Relaxed structures: CaAu5

In CaAu5, one Au atom in 30 (8-fold site) was replaced by Ni or Pd. All runs used one cell of 36 atoms, in which the atoms and the lattice relaxed.

CaAu5 (P6/mmm), relaxed in r2SCAN:
{"group": "P6/mmm", "cell": {"a": 5.557, "c": 4.63}, "sites": [["Au", "2c", "1/3", "2/3", 0], ["Au", "3g", 0, 0.5, 0.5], ["Ca", "1a", 0, 0, 0]]}

Ni substituting for Au (8-fold site) in CaAu5 (P6/mmm), 1 in 30, relaxed in r2SCAN:
{"group": "Cmmm", "cell": {"a": 9.528, "b": 16.699, "c": 9.209}, "sites": [["Au", "2d", 0, 0, 0.5], ["Au", "4e", 0.25, 0.25, 0], ["Au", "4f", 0.25, 0.25, 0.5], ["Au", "4i", 0, 0.349, 0], ["Au", "4j", 0, 0.3355, 0.5], ["Au", "8o", 0.1559, 0, 0.2457], ["Au", "8p", 0.2254, 0.0858, 0], ["Au", "8q", 0.2494, 0.0825, 0.5], ["Au", "16r", 0.1669, 0.3341, 0.2485], ["Ca", "4l", 0, 0.5, 0.2534], ["Ca", "8n", 0, 0.1678, 0.2406], ["Ni", "2a", 0, 0, 0]]}

Ni substituting for Au (8-fold site) in CaAu5 (P6/mmm), 1 in 30, relaxed in PBEsol:
{"group": "Cmmm", "cell": {"a": 9.456, "b": 16.546, "c": 9.129}, "sites": [["Au", "2d", 0, 0, 0.5], ["Au", "4e", 0.25, 0.25, 0], ["Au", "4f", 0.25, 0.25, 0.5], ["Au", "4i", 0, 0.3441, 0], ["Au", "4j", 0, 0.3353, 0.5], ["Au", "8o", 0.1563, 0, 0.2458], ["Au", "8p", 0.23, 0.0848, 0], ["Au", "8q", 0.2491, 0.0826, 0.5], ["Au", "16r", 0.1673, 0.3343, 0.2488], ["Ca", "4l", 0, 0.5, 0.2525], ["Ca", "8n", 0, 0.1681, 0.2416], ["Ni", "2a", 0, 0, 0]]}

Pd substituting for Au (8-fold site) in CaAu5 (P6/mmm), 1 in 30, relaxed in r2SCAN:
{"group": "Cmmm", "cell": {"a": 9.606, "b": 16.651, "c": 9.243}, "sites": [["Au", "2d", 0, 0, 0.5], ["Au", "4e", 0.25, 0.25, 0], ["Au", "4f", 0.25, 0.25, 0.5], ["Au", "4i", 0, 0.3364, 0], ["Au", "4j", 0, 0.3347, 0.5], ["Au", "8o", 0.1635, 0, 0.2486], ["Au", "8p", 0.2447, 0.0836, 0], ["Au", "8q", 0.2499, 0.0831, 0.5], ["Au", "16r", 0.1665, 0.3331, 0.2498], ["Ca", "4l", 0, 0.5, 0.2506], ["Ca", "8n", 0, 0.1654, 0.239], ["Pd", "2a", 0, 0, 0]]}

Pd substituting for Au (8-fold site) in CaAu5 (P6/mmm), 1 in 30, relaxed in PBEsol:
{"group": "Cmmm", "cell": {"a": 9.534, "b": 16.52, "c": 9.149}, "sites": [["Au", "2d", 0, 0, 0.5], ["Au", "4e", 0.25, 0.25, 0], ["Au", "4f", 0.25, 0.25, 0.5], ["Au", "4i", 0, 0.3358, 0], ["Au", "4j", 0, 0.3343, 0.5], ["Au", "8o", 0.1637, 0, 0.2487], ["Au", "8p", 0.2455, 0.0835, 0], ["Au", "8q", 0.2499, 0.0831, 0.5], ["Au", "16r", 0.1665, 0.3331, 0.2498], ["Ca", "4l", 0, 0.5, 0.2498], ["Ca", "8n", 0, 0.1655, 0.2396], ["Pd", "2a", 0, 0, 0]]}
